Sc3InAl4N8 (Pm)

The starting structure is that of AlN (P6_3mc), with 3/8 of the Al replaced by Sc and 1/8 of the Al replaced by In in one ordered arrangement.

Method
Structure relaxed by r2SCAN in our DFT code. Relaxed separately: PBEsol (our DFT code), the machine-learned potential MACE-MPA-0 and the hybrid HSE06 (our DFT code).

Computing times, on virtual CPUs of a shared AMD EPYC server
Method | k-points | One run
r2SCAN (our DFT code) | 4×8×4 | 89 s on 1 CPU
r2SCAN (VASP) | 4×8×4 | not given
PBEsol (our DFT code) | 4×8×4 | 49 s on 1 CPU
r2SCAN+D3(BJ)-ATM (our DFT code) | 4×8×4 | 2.6 min on 2 CPUs
v2-sregTM (VASP) | 4×8×4 | not given
DD-r2SCANH (VASP) | 2×5×2 | not given
HSE06 (our DFT code) | 2×4×2 | 74 s on 1 CPU
MACE-MPA-0 | n/a | under 1 s on 1 CPU
One run is the wall time to compute the 16-atom cell from scratch, at fixed geometry with those k-points, plus any analysis of its bands, orbitals and charges, which differs between methods. One run of DD-r2SCANH (VASP) leaves out the run for its permittivity. Semilocal runs correct the energies, forces and stresses of HSE06 (our DFT code) for a coarse k-mesh, and a single run's time leaves them out.

Structure
The crystal is monoclinic (Pm). Its primitive cell in POSCAR format:
Sc3InAl4N8
1.0
7.7929 0 -0.1501
0 3.2962 0
-0.7491 0 7.7176
N Al Sc In
8 4 3 1
Direct
0.4948 0.5 0.6478
0.6268 0 0.9985
0.2098 0 0.9182
0.3924 0.5 0.2147
0.9459 0.5 0.111
0.1274 0 0.4703
0.7537 0 0.3863
0.9115 0.5 0.7123
0.411 0 0.0885
0.0781 0.5 0.9149
0.8257 0 0.1636
0.9257 0 0.5803
0.6877 0.5 0.8563
0.1572 0.5 0.3209
0.6 0.5 0.4159
0.3322 0 0.6805

Sc has 4 N at 2.04 to 2.18 Å; Al has 4 N at 1.87 to 1.96 Å; In has 4 N at 2.11 to 2.17 Å.

Properties
Property | Method and value
Formation energy (eV/atom) | r2SCAN gives −1.473, PBEsol gives −1.329, MACE-MPA-0 gives −1.303, HSE06 gives −1.355
Bulk modulus (GPa) | PBEsol gives 167, MACE-MPA-0 gives 152
Shear modulus (GPa) | PBEsol gives 65, MACE-MPA-0 gives 63

Stability
At 0 K, PBEsol finds no imaginary vibration at the zone centre.